Relaxed structures: PdTe2

Biaxial strain was applied to PdTe2 in the (0001) plane. Positive strain is tensile. The atoms and the rest of the lattice relaxed, so that the only stress is the imposed one.

PdTe2 (P-3m1), -1% biaxial strain in the (0001) plane, relaxed in PBEsol (VASP):
{"group": "P-3m1", "cell": {"a": 3.998, "c": 5.134}, "sites": [["Pd", "1a", 0, 0, 0], ["Te", "2d", "1/3", "2/3", 0.2687]]}

PdTe2 (P-3m1), -2% biaxial strain in the (0001) plane, relaxed in PBEsol (VASP):
{"group": "P-3m1", "cell": {"a": 3.958, "c": 5.198}, "sites": [["Pd", "1a", 0, 0, 0], ["Te", "2d", "1/3", "2/3", 0.2703]]}

PdTe2 (P-3m1), -3% biaxial strain in the (0001) plane, relaxed in PBEsol (VASP):
{"group": "P-3m1", "cell": {"a": 3.918, "c": 5.261}, "sites": [["Pd", "1a", 0, 0, 0], ["Te", "2d", "1/3", "2/3", 0.2721]]}

PdTe2 (P-3m1), -3% biaxial strain in the (0001) plane, other dimensions held, relaxed in PBEsol (VASP):
{"group": "P-3m1", "cell": {"a": 3.918, "c": 5.074}, "sites": [["Pd", "1a", 0, 0, 0], ["Te", "2d", "1/3", "2/3", 0.2769]]}
